Relaxed structures: SrAuO2

In SrAuO2, every Sr atom was replaced by Ca or Ba. Each began in the structure of SrAuO2, and the atoms and the lattice relaxed within its symmetry.

SrAuO2 (Cmmm), relaxed in GAM (VASP):
{"group": "Cmmm", "cell": {"a": 7.548, "b": 10.189, "c": 3.459}, "sites": [["Au", "2a", 0, 0, 0], ["Au", "2b", 0, 0.5, 0], ["O", "4h", 0.1676, 0, 0.5], ["O", "4i", 0, 0.2946, 0], ["Sr", "4f", 0.25, 0.25, 0.5]]}

CaAuO2 (Cmmm), relaxed in PBEsol (VASP) (doubtful: two programs disagree under PBEsol):
{"group": "Cmmm", "cell": {"a": 6.936, "b": 9.577, "c": 3.28}, "sites": [["Au", "2a", 0, 0, 0], ["Au", "2b", 0, 0.5, 0], ["Ca", "4f", 0.25, 0.25, 0.5], ["O", "4h", 0.1814, 0, 0.5], ["O", "4i", 0, 0.2865, 0]]}

CaAuO2 (Cmmm), relaxed in GAM (VASP):
{"group": "Cmmm", "cell": {"a": 7.108, "b": 9.859, "c": 3.366}, "sites": [["Au", "2a", 0, 0, 0], ["Au", "2b", 0, 0.5, 0], ["Ca", "4f", 0.25, 0.25, 0.5], ["O", "4h", 0.1818, 0, 0.5], ["O", "4i", 0, 0.2865, 0]]}

BaAuO2 (Cmmm), relaxed in PBEsol (VASP) (doubtful: two programs disagree under PBEsol):
{"group": "Cmmm", "cell": {"a": 7.956, "b": 10.219, "c": 3.403}, "sites": [["Au", "2a", 0, 0, 0], ["Au", "2b", 0, 0.5, 0], ["Ba", "4f", 0.25, 0.25, 0.5], ["O", "4h", 0.1521, 0, 0.5], ["O", "4i", 0, 0.3029, 0]]}

BaAuO2 (Cmmm), relaxed in GAM (VASP):
{"group": "Cmmm", "cell": {"a": 8.14, "b": 10.528, "c": 3.556}, "sites": [["Au", "2a", 0, 0, 0], ["Au", "2b", 0, 0.5, 0], ["Ba", "4f", 0.25, 0.25, 0.5], ["O", "4h", 0.1527, 0, 0.5], ["O", "4i", 0, 0.304, 0]]}

CaAuO2 (Cmmm), held on the lattice of SrAuO2, relaxed in r2SCAN (VASP) (doubtful: two programs disagree under PBEsol):
{"group": "Cmmm", "cell": {"a": 7.461, "b": 9.959, "c": 3.362}, "sites": [["Au", "2a", 0, 0, 0], ["Au", "2b", 0, 0.5, 0], ["Ca", "4f", 0.25, 0.25, 0.5], ["O", "4h", 0.1685, 0, 0.5], ["O", "4i", 0, 0.2911, 0]]}

CaAuO2 (Cmmm), held on the lattice of SrAuO2, relaxed in PBEsol (VASP) (doubtful: two programs disagree under PBEsol):
{"group": "Cmmm", "cell": {"a": 7.387, "b": 9.896, "c": 3.348}, "sites": [["Au", "2a", 0, 0, 0], ["Au", "2b", 0, 0.5, 0], ["Ca", "4f", 0.25, 0.25, 0.5], ["O", "4h", 0.1693, 0, 0.5], ["O", "4i", 0, 0.2915, 0]]}

CaAuO2 (Cmmm), held on the lattice of SrAuO2, relaxed in GAM (VASP):
{"group": "Cmmm", "cell": {"a": 7.549, "b": 10.188, "c": 3.46}, "sites": [["Au", "2a", 0, 0, 0], ["Au", "2b", 0, 0.5, 0], ["Ca", "4f", 0.25, 0.25, 0.5], ["O", "4h", 0.1709, 0, 0.5], ["O", "4i", 0, 0.2909, 0]]}
